Relaxed structures: ZrMoS4

Sheets with different numbers of (010) layers were taken from layered ZrMoS4, stacked as in the bulk. Indices refer to the conventional cell of the ordered crystal (Pmmn). On the hexagonal axes of the simpler crystal in which Zr and Mo aren't told apart, (010) is of the type {0001}. Each sheet stands free in vacuum, and its atoms and in-plane lattice relaxed.

A sheet of ZrMoS4 (Pmmn), 1 layer, relaxed in PBE+D3(BJ) (GPAW):
6
Lattice="5.8575 0 0 0 3.3137 0 0 0 16.1857" pbc="T T F"
S 0.583 0 6.49
S 3.321 1.657 6.557
Mo 2.442 0 8.093
Zr 5.422 1.657 8.093
S 3.321 1.657 9.629
S 0.583 0 9.696

A sheet of ZrMoS4 (Pmmn), 2 layers, relaxed in PBE+D3(BJ) (GPAW):
12
Lattice="5.8532 0 0 0 3.3117 0 0 0 22.0573" pbc="T T F"
S 0.572 0 6.451
S 3.302 1.656 6.52
Mo 2.429 0 8.062
Zr 5.405 1.656 8.053
S 0.576 0 9.649
S 3.312 1.656 9.588
S 5.277 1.656 12.409
S 2.541 0 12.469
Zr 0.448 0 14.005
Mo 3.424 1.656 13.995
S 2.551 0 15.537
S 5.281 1.656 15.607
